Relaxed structures: Na2BrF

Films of Na2BrF with (110) faces were cut to different thicknesses. Each has the bulk's composition, and bare surfaces. Indices refer to the conventional cell of the ordered crystal (P4/mmm). On the cubic axes of the simpler crystal in which Br and F aren't told apart, (110) is of the type {100}. The in-plane lattice was held at the bulk's, and all atoms relaxed.

The (110) surface of Na2BrF (P4/mmm), 5.6 Å film, relaxed in PBE (VASP):
8
Lattice="5.5111 0 0 0 5.5862 0 0 0 15.7933" pbc="T T F"
Br 2.756 2.793 6.109
Na 2.756 0 6.601
F 0 0 6.821
Na 0 2.793 6.794
Na 0 0 9
F 0 2.793 8.972
Na 2.756 2.793 9.192
Br 2.756 0 9.684

The (110) surface of Na2BrF (P4/mmm), 8.4 Å film, relaxed in PBE (VASP):
12
Lattice="5.5111 0 0 0 5.5862 0 0 0 18.5866" pbc="T T F"
Br 2.756 2.793 6.163
Na 2.756 0 6.467
F 0 0 7.008
Na 0 2.793 7.049
Na 0 0 9.293
Br 2.756 0 9.293
F 0 2.793 9.293
Na 2.756 2.793 9.293
Na 0 2.793 11.537
F 0 0 11.579
Na 2.756 0 12.119
Br 2.756 2.793 12.424

The (110) surface of Na2BrF (P4/mmm), 11.2 Å film, relaxed in PBE (VASP):
16
Lattice="5.5111 0 0 0 5.5862 0 0 0 21.38" pbc="T T F"
Br 2.756 2.793 6.187
Na 2.756 0 6.528
F 0 0 7.149
Na 0 2.793 7.184
Na 2.756 2.793 9.22
Br 2.756 0 9.334
F 0 2.793 9.432
Na 0 0 9.472
F 0 0 11.948
Na 0 2.793 11.908
Br 2.756 2.793 12.045
Na 2.756 0 12.16
Na 0 0 14.196
F 0 2.793 14.231
Na 2.756 2.793 14.852
Br 2.756 0 15.193

The (110) surface of Na2BrF (P4/mmm), 14.0 Å film, relaxed in PBE (VASP):
20
Lattice="5.5111 0 0 0 5.5862 0 0 0 24.1733" pbc="T T F"
Br 2.756 2.793 6.219
Na 2.756 0 6.527
F 0 0 7.202
Na 0 2.793 7.247
Br 2.756 0 9.316
Na 2.756 2.793 9.261
Na 0 0 9.545
F 0 2.793 9.501
F 0 0 12.087
Na 2.756 0 12.087
Na 0 2.793 12.087
Br 2.756 2.793 12.087
Na 0 0 14.628
F 0 2.793 14.672
Br 2.756 0 14.857
Na 2.756 2.793 14.912
Na 0 2.793 16.926
F 0 0 16.971
Na 2.756 0 17.647
Br 2.756 2.793 17.954
